Relaxed structures: La2CuO4

One point defect at a time was put into La2CuO4: O vacancy (5-fold site); Cu vacancy; La vacancy. The perfect cell has 28 atoms. Its lattice was held, and the atoms relaxed.

A neutral O vacancy (5-fold site) in La2CuO4 (Cmce), 28-atom cell, relaxed in PBE:
27
Lattice="-2.668 -6.5881 0 -5.3361 0 -5.5768 5.3361 0 -5.5768" pbc="T T T"
O -1.198 -0.123 -9.563
La -2.705 -4.87 -8.309
La 0.17 -1.825 -8.312
Cu -2.63 -0.199 -8.308
O -0.513 -3.963 -7.967
O -4.084 -0.607 -7.14
O 1.449 -0.167 -6.955
O -1.343 -0.175 -6.869
O 1.476 -5.771 -6.801
O -2.788 -4.085 -5.851
La -0.244 -4.634 -5.703
Cu 2.815 -6.124 -5.563
Cu 0.082 -0.164 -5.562
La -5.072 -4.74 -5.534
La 3.018 -1.592 -5.502
La -2.759 -1.724 -5.399
O -0.423 -2.409 -5.345
O -5.399 -2.5 -5.117
O -1.148 -6.554 -4.281
O -6.535 -6.292 -4.257
O -3.84 -6.481 -4.068
O 2.072 -3.02 -4.008
La 0.071 -1.992 -3.057
O -2.739 -2.558 -2.903
La -2.421 -4.892 -2.829
Cu -5.178 -6.431 -2.698
O -0.154 -4.227 -2.298

A neutral Cu vacancy in La2CuO4 (Cmce), 28-atom cell, relaxed in PBE:
27
Lattice="-2.668 -6.5881 0 -5.3361 0 -5.5768 5.3361 0 -5.5768" pbc="T T T"
O -1.297 -6.468 -9.659
O -4.025 -6.445 -9.643
O -2.642 -2.473 -8.703
La 0.006 -1.817 -8.481
La -2.653 -4.764 -8.274
O 0.017 -4.121 -7.964
O 1.355 -0.15 -6.968
O -1.378 -0.176 -6.946
O -2.7 -4.223 -5.913
O 2.671 -4.066 -5.936
La -5.478 -4.828 -5.666
La 0.159 -4.708 -5.643
Cu 0 0 -5.577
La -2.827 -1.88 -5.511
La 2.81 -1.76 -5.488
O -5.339 -2.522 -5.218
O 0.032 -2.365 -5.24
O -4.023 -6.438 -4.186
O -1.29 -6.412 -4.208
O -2.685 -2.467 -3.19
La -0.015 -1.824 -2.88
Cu -2.668 0 -2.788
Cu 2.668 0 -2.788
La -2.674 -4.771 -2.672
O -0.026 -4.115 -2.451
O -1.371 -0.12 -1.495
O 1.357 -0.143 -1.51

A neutral La vacancy in La2CuO4 (Cmce), 28-atom cell, relaxed in PBE:
27
Lattice="-2.668 -6.5881 0 -5.3361 0 -5.5768 5.3361 0 -5.5768" pbc="T T T"
O -1.373 -6.472 -9.767
O -1.282 -0.152 -9.671
O -0.035 -4.264 -8.526
O -2.71 -2.44 -8.471
La 0.014 -1.913 -8.445
Cu -0.006 -6.411 -8.316
La -2.718 -4.782 -8.251
O 1.284 -0.194 -7.076
O -1.385 -0.12 -6.972
O -4.017 -0.1 -6.914
O 2.97 -3.953 -5.968
O -2.853 -4.431 -5.832
Cu -2.659 -6.497 -5.559
La -5.379 -4.7 -5.551
Cu 5.291 -0.049 -5.554
La -2.663 -1.902 -5.533
La 2.601 -1.697 -5.488
O -0.004 -1.893 -5.388
O -5.101 -2.342 -5.299
O -4.04 -6.467 -4.129
O -1.412 -6.573 -4.015
O -2.618 -2.457 -3.194
La -0.02 -1.887 -2.859
Cu -0.014 -6.508 -2.767
La -2.644 -4.736 -2.642
O 0.048 -4.238 -2.457
O -1.293 -0.305 -1.419
